Computed properties of In5Cl2Br3 (C2/m)

In5Cl2Br3 was derived from Tl5Cl2Br3 (C2/m) by replacing Tl by In.

Structure relaxed by r2SCAN in our DFT code. Also run on that structure: the hybrid HSE06 (our DFT code).

Computing times, on virtual CPUs of a shared AMD EPYC server
Method | k-points | One run
r2SCAN (our DFT code) | 6×6×6 | 2.8 min on 1 CPU
HSE06 (our DFT code) | 3×3×3 | 71 s on 2 CPUs
DD-r2SCANH (VASP) | 3×3×3 | not given
One run is the wall time to compute the 10-atom cell from scratch, at fixed geometry with those k-points, plus any analysis of its bands, orbitals and charges, which differs between methods. One run of DD-r2SCANH (VASP) leaves out the run for its permittivity.

A machine-learned potential finds that this structure, once disturbed, distorts and gains at least 19 meV per atom. The formation energy's elemental references include the Br2 molecule.

The crystal is monoclinic (C2/m). Its primitive cell in JSON:
{"lattice_angstrom": [[0.0, -4.6481, 0.0], [-7.7117, 2.3241, -0.1133], [-2.2454, 2.3241, -9.696]], "species": ["Cl", "Cl", "Br", "Br", "Br", "In", "In", "In", "In", "In"], "fractional": [[0.5953, 0.2848, 0.9058], [0.4047, 0.7152, 0.0942], [0.0, 0.5, 0.5], [0.7889, 0.8774, 0.7004], [0.2111, 0.1226, 0.2997], [0.0, 0.0, 0.0], [0.803, 0.4206, 0.1854], [0.197, 0.5794, 0.8146], [0.5975, 0.8044, 0.3905], [0.4025, 0.1956, 0.6095]]}

At 0 K, r2SCAN finds no imaginary vibration at the zone centre, though the machine-learned potential PET-MAD-S 1.6 finds it unstable, with imaginary vibration in a supercell of 40 atoms (down to 72i cm⁻¹).

Band gap (eV): r2SCAN gives 1.44, HSE06 gives 1.80
Formation energy (eV/atom): r2SCAN gives −0.841
Volume per atom (Å³): r2SCAN gives 34.64

In r2SCAN the gap is direct; the valence edge is mainly In s and Br p; the conduction edge is mainly In p. BEEF-vdW in the program VASP disagrees on the volume per atom, giving 37.98 Å³. PBEsol in our DFT code disagrees on the band gap, giving 0.87 eV. r2SCAN+rVV10 in our DFT code has no result, as its relaxation didn't settle in 14 steps.